Relaxed structures: Sb4Se3Te3

One point defect at a time was put into Sb4Se3Te3: Te-on-Sb antisite (next to 2 Se and 4 Te); Te-on-Sb antisite (next to 4 Se and 2 Te). The perfect cell has 30 atoms. Its lattice was held, and the atoms relaxed.

Sb4Se3Te3 (P-1), relaxed in PBEsol (VASP):
{"group": "P-1", "cell": {"a": 4.139, "b": 7.122, "c": 10.215, "alpha": 95.52, "beta": 101.69, "gamma": 90.0}, "sites": [["Sb", "2i", 0.0986, 0.6943, 0.1979], ["Sb", "2i", 0.408, 0.8144, 0.8131], ["Se", "1a", 0, 0, 0], ["Se", "2i", 0.1678, 0.3768, 0.3354], ["Te", "1e", 0.5, 0.5, 0], ["Te", "2i", 0.3122, 0.1189, 0.6212]]}

A neutral Te-on-Sb antisite (next to 2 Se and 4 Te) in Sb4Se3Te3 (P-1), 30-atom cell, relaxed in PBEsol (VASP):
30
Lattice="0.7569 4.1393 -7.0816 -10.0024 -2.0696 -0.0803 -0.7569 8.2785 7.0816" pbc="T T T"
Se 0.706 4.145 -7.061
Te -1.492 4.145 -4.915
Se -6.182 2.072 -4.479
Te -9.613 4.159 -3.597
Se -3.061 4.121 -2.708
Se -3.058 8.268 -2.704
Sb -7.777 2.064 -2.23
Sb -7.793 6.198 -2.224
Sb -1.71 2.027 -1.32
Sb -1.724 6.223 -1.32
Sb -1.749 10.327 -1.321
Te -6.116 0.018 -0.867
Te -6.085 4.135 -0.88
Te -6.067 8.287 -0.829
Se -9.987 2.074 -0.081
Se -0.014 8.265 0.004
Te -3.905 2.121 0.73
Te -3.947 10.282 0.745
Te -3.891 6.197 0.816
Sb -8.282 0.024 1.237
Sb -8.278 4.145 1.247
Sb -8.242 8.307 1.236
Sb -2.197 4.145 2.133
Sb -2.216 8.271 2.147
Se -6.951 2.072 2.616
Se -6.949 6.238 2.611
Te -10.377 4.146 3.466
Te -10.367 8.264 3.475
Se -3.819 8.264 4.396
Sb -8.517 6.216 4.853

A neutral Te-on-Sb antisite (next to 4 Se and 2 Te) in Sb4Se3Te3 (P-1), 30-atom cell, relaxed in PBEsol (VASP):
30
Lattice="0.7569 4.1393 -7.0816 -10.0024 -2.0696 -0.0803 -0.7569 8.2785 7.0816" pbc="T T T"
Sb -1.469 4.135 -4.921
Se -6.221 2.037 -4.539
Te -9.568 4.158 -3.649
Te 0.365 2.08 -3.522
Se -3.093 4.091 -2.702
Se -3.107 8.076 -2.744
Sb -7.693 6.272 -2.259
Sb -7.85 2.1 -2.195
Sb -1.795 2.029 -1.356
Sb -1.717 6.208 -1.364
Sb -1.71 10.358 -1.291
Te -6.155 -0.02 -0.875
Te -6.103 4.153 -0.891
Te -6.126 8.324 -0.827
Se -0.129 12.264 -0.07
Se -9.815 2.048 -0.035
Se -0.115 8.286 -0.022
Te -3.928 2.033 0.789
Te -3.867 6.208 0.804
Te -3.853 10.355 0.823
Te -8.229 -0.076 1.183
Sb -8.217 4.132 1.297
Sb -8.299 8.261 1.253
Sb -2.172 8.284 2.127
Sb -2.279 4.092 2.157
Se -6.922 6.31 2.659
Se -6.768 2.435 2.761
Te -0.392 6.191 3.53
Se -3.849 8.339 4.396
Sb -8.579 6.198 4.82
